Tetragonal Sc2ZrRh from first principles

Sc2ZrRh was built from Sc2ZrNi (P4/mmm) by replacing Ni by Rh.

Structure relaxed by r2SCAN in our DFT code. Relaxed separately: PBEsol (our DFT code).

Computing times, on virtual CPUs of a shared AMD EPYC server
Method | k-points | One run
r2SCAN (our DFT code) | 11×11×5 | 26 s on 1 CPU
PBEsol (our DFT code) | 11×11×5 | 20 s on 1 CPU
rSCAN (GPAW) | 11×11×5 | not given
HSE06 (our DFT code) | 9×9×4 | 54 s on 2 CPUs
HSE12 (our DFT code) | 9×9×4 | 57 s on 2 CPUs
PBEsol+DMFT (w2dynamics) | 14×14×6 | not given
One run is the wall time to compute the 4-atom cell from scratch, at fixed geometry with those k-points, plus any analysis of its bands, orbitals and charges, which differs between methods. DMFT's k-points and times are for primitive cells, which can have fewer atoms, and one run covers its bands and all the iterations of its loop.

The plasma energy is the unscreened one, from the bands' slopes on the Fermi surface, which was sampled on a fine grid of its own, and not on the k-mesh. It is not the plasmon's energy, which is shifted by transitions between bands. Among metals that have been measured, Drude fits to optical data mostly come within 10% of such values for simple and noble metals. They are up to about 40% lower for transition metals and their compounds, and lower still for strongly correlated ones. The mean over directions is a root mean square, and can be far from the value in any one direction: here the values in the basal plane and along c differ by a factor of up to 1.6. The resistivity is only the part that phonons cause in a perfect, ordered crystal, by the Boltzmann equation with harmonic phonons and no thermal expansion. In tests, half of 74 compounds measured 1.1 to 2 times r2SCAN's value, or 1.2 to 2.1 times PBEsol's, in part from their defects. A quarter measured more, carbides often several times as much, and a few about a third less than was computed. The mean over directions is the inverse of the mean conductivity, and is near a polycrystal's value.

{"space_group": "P4/mmm (No. 123)", "abc_angstrom": [3.235, 3.235, 7.707], "angles": [90, 90, 90], "sites": [["Sc", "2g", 0, 0, 0.2949], ["Rh", "1d", 0.5, 0.5, 0.5], ["Zr", "1c", 0.5, 0.5, 0]]}

Formation energy (eV/atom): r2SCAN gives −0.511, PBEsol gives −0.470
Volume per atom (Å³): r2SCAN gives 20.16, PBEsol gives 19.40
Resistivity from phonons at 300 K (mean over directions), in μΩ cm: r2SCAN gives 53.9, PBEsol gives 47.3
Drude plasma energy (mean over directions), in eV: r2SCAN gives 3.81, PBEsol gives 3.83

It has no band gap in r2SCAN, and the states at the Fermi level are mainly Zr d and Sc d. It has none in HSE06 or HSE12 either. Dynamical mean-field theory (PBEsol+DMFT in w2dynamics; U = 4.5 eV and J = 0.67 eV on Rh d) describes the paramagnet at 600 K. Such results depend on U and J. The paramagnet is a Fermi liquid. It has a mass enhancement of 1.0 and no large unscreened d moment.

At 0 K, r2SCAN finds no imaginary vibration in a supercell of 128 atoms.